Relaxed structures: Fe2CoNi

Films of Fe2CoNi with (100) faces were cut to different thicknesses. Each has the bulk's composition, and bare surfaces. Indices refer to the conventional cell of the ordered crystal (I4/mmm). On the tetragonal axes of the simpler crystal in which Co and Ni aren't told apart, (100) is of the type {110}. The in-plane lattice was held at the bulk's, and all atoms relaxed.

Fe2CoNi (I4/mmm), spin-polarized, relaxed in PBE (Quantum ESPRESSO):
{"group": "I4/mmm", "cell": {"a": 3.652, "c": 6.814}, "sites": [["Co", "2b", 0, 0, 0.5], ["Fe", "4d", 0, 0.5, 0.25], ["Ni", "2a", 0, 0, 0]]}

The (100) surface of Fe2CoNi (I4/mmm), 3.6 Å film, spin-polarized, relaxed in PBE (Quantum ESPRESSO):
8
Lattice="6.814 0 0 0 3.6517 0 0 0 14.8194" pbc="T T F"
Ni 3.407 1.826 6.393
Fe 1.553 0 6.458
Fe 5.261 0 6.458
Co 0 1.826 6.809
Co 3.407 0 8.01
Ni 0 0 8.427
Fe 1.854 1.826 8.361
Fe 4.96 1.826 8.361

The (100) surface of Fe2CoNi (I4/mmm), 5.5 Å film, spin-polarized, relaxed in PBE (Quantum ESPRESSO):
12
Lattice="6.814 0 0 0 3.6517 0 0 0 16.6388" pbc="T T F"
Fe 1.704 0 6.52
Fe 5.11 0 6.52
Co 0 1.826 6.522
Ni 3.407 1.826 6.534
Ni 0 0 8.319
Co 3.407 0 8.319
Fe 1.697 1.826 8.319
Fe 5.117 1.826 8.319
Fe 1.704 0 10.119
Fe 5.11 0 10.119
Co 0 1.826 10.117
Ni 3.407 1.826 10.104

The (100) surface of Fe2CoNi (I4/mmm), 7.3 Å film, spin-polarized, relaxed in PBE (Quantum ESPRESSO):
16
Lattice="6.814 0 0 0 3.6517 0 0 0 18.4582" pbc="T T F"
Fe 1.692 0 6.493
Fe 5.122 0 6.493
Co 0 1.826 6.536
Ni 3.407 1.826 6.523
Ni 0 0 8.32
Co 3.407 0 8.292
Fe 1.703 1.826 8.321
Fe 5.111 1.826 8.321
Fe 1.704 0 10.137
Fe 5.11 0 10.137
Ni 3.407 1.826 10.138
Co 0 1.826 10.166
Ni 0 0 11.935
Co 3.407 0 11.922
Fe 1.715 1.826 11.965
Fe 5.099 1.826 11.965
